Relaxed structures: HgGeS

In HgGeS, every Ge atom was replaced by Si or Pb. Each began in the structure of HgGeS, and the atoms and the lattice relaxed within its symmetry.

HgGeS (P3m1), relaxed in r2SCAN+rVV10 (VASP):
{"group": "P3m1", "cell": {"a": 3.439, "c": 7.34}, "sites": [["Ge", "1c", "2/3", "1/3", 0.3827], ["Hg", "1b", "1/3", "2/3", 0.9843], ["S", "1a", 0, 0, 0.5671]]}

HgGeS (P3m1), relaxed in rev-vdW-DF2 (VASP):
{"group": "P3m1", "cell": {"a": 3.483, "c": 7.312}, "sites": [["Ge", "1c", "2/3", "1/3", 0.3816], ["Hg", "1b", "1/3", "2/3", 0.9839], ["S", "1a", 0, 0, 0.5686]]}

HgPbS (P3m1), relaxed in rev-vdW-DF2 (VASP) (doubtful: two programs disagree under rev-vdW-DF2):
{"group": "P3m1", "cell": {"a": 4.205, "c": 5.592}, "sites": [["Hg", "1b", "1/3", "2/3", 0.9629], ["Pb", "1c", "2/3", "1/3", 0.3607], ["S", "1a", 0, 0, 0.6105]]}

HgPbS (P3m1), held on the lattice of HgGeS, relaxed in r2SCAN+rVV10 (VASP):
{"group": "P3m1", "cell": {"a": 3.439, "c": 7.337}, "sites": [["Hg", "1b", "1/3", "2/3", 0.9557], ["Pb", "1c", "2/3", "1/3", 0.374], ["S", "1a", 0, 0, 0.6045]]}

HgPbS (P3m1), held on the lattice of HgGeS, relaxed in rev-vdW-DF2 (VASP):
{"group": "P3m1", "cell": {"a": 3.483, "c": 7.312}, "sites": [["Hg", "1b", "1/3", "2/3", 0.955], ["Pb", "1c", "2/3", "1/3", 0.3732], ["S", "1a", 0, 0, 0.6059]]}
